Relaxed structures: SnS2

In a sheet of SnS2, every Sn atom was replaced by Ti, Zr or Hf. Each began in the structure of SnS2, and the atoms and the in-plane lattice relaxed within its symmetry.

A sheet of ZrS2, held on the lattice of SnS2, relaxed in PBEsol (VASP):
3
Lattice="-1.8222 -3.1562 0 3.6444 0 0 0 0 15.9576" pbc="T T F"
S 0 0 6.535
Zr 0 -2.104 7.979
S 1.822 -1.052 9.423
